Relaxed structures: B5N2As3

Hydrostatic pressure was applied to B5N2As3. The atoms and the lattice relaxed at each pressure.

B5N2As3 (Imm2), at 4 GPa, relaxed in PBE (GPAW):
{"group": "Imm2", "cell": {"a": 3.068, "b": 15.188, "c": 4.355}, "sites": [["As", "2a", 0, 0, 0.7496], ["As", "4d", 0, 0.199, 0.7491], ["B", "2b", 0, 0.5, 0.9484], ["B", "4d", 0, 0.099, 0.0614], ["B", "4d", 0, 0.3227, 0.9579], ["N", "4d", 0, 0.4088, 0.7576]]}

B5N2As3 (Imm2), at 8 GPa, relaxed in PBE (GPAW):
{"group": "Imm2", "cell": {"a": 3.044, "b": 15.099, "c": 4.329}, "sites": [["As", "2a", 0, 0, 0.7496], ["As", "4d", 0, 0.199, 0.75], ["B", "2b", 0, 0.5, 0.9478], ["B", "4d", 0, 0.099, 0.0623], ["B", "4d", 0, 0.3227, 0.9572], ["N", "4d", 0, 0.4088, 0.7568]]}

B5N2As3 (Imm2), at 12 GPa, relaxed in PBE (GPAW):
{"group": "Imm2", "cell": {"a": 3.022, "b": 15.016, "c": 4.304}, "sites": [["As", "2a", 0, 0, 0.2504], ["As", "4d", 0, 0.199, 0.2492], ["B", "2b", 0, 0.5, 0.0527], ["B", "4d", 0, 0.0989, 0.9368], ["B", "4d", 0, 0.3227, 0.0434], ["N", "4d", 0, 0.4089, 0.244]]}

B5N2As3 (Imm2), at 16 GPa, relaxed in PBE (GPAW):
{"group": "Imm2", "cell": {"a": 3.002, "b": 14.938, "c": 4.282}, "sites": [["As", "2b", 0, 0.5, 0.7496], ["As", "4d", 0, 0.3009, 0.7513], ["B", "2a", 0, 0, 0.9468], ["B", "4d", 0, 0.1773, 0.9563], ["B", "4d", 0, 0.4011, 0.0639], ["N", "4d", 0, 0.0911, 0.7554]]}
